Relaxed structures: ErTlTe2

In ErTlTe2, every Te atom was replaced by S or Se. Each began in the structure of ErTlTe2, and the atoms and the lattice relaxed within its symmetry.

ErTlTe2 (R-3m), spin-polarized, relaxed in PBEsol (VASP):
{"group": "R-3m", "cell": {"a": 4.386, "c": 23.444}, "sites": [["Er", "3a", 0, 0, 0], ["Te", "6c", 0, 0, 0.2603], ["Tl", "3b", 0, 0, 0.5]]}
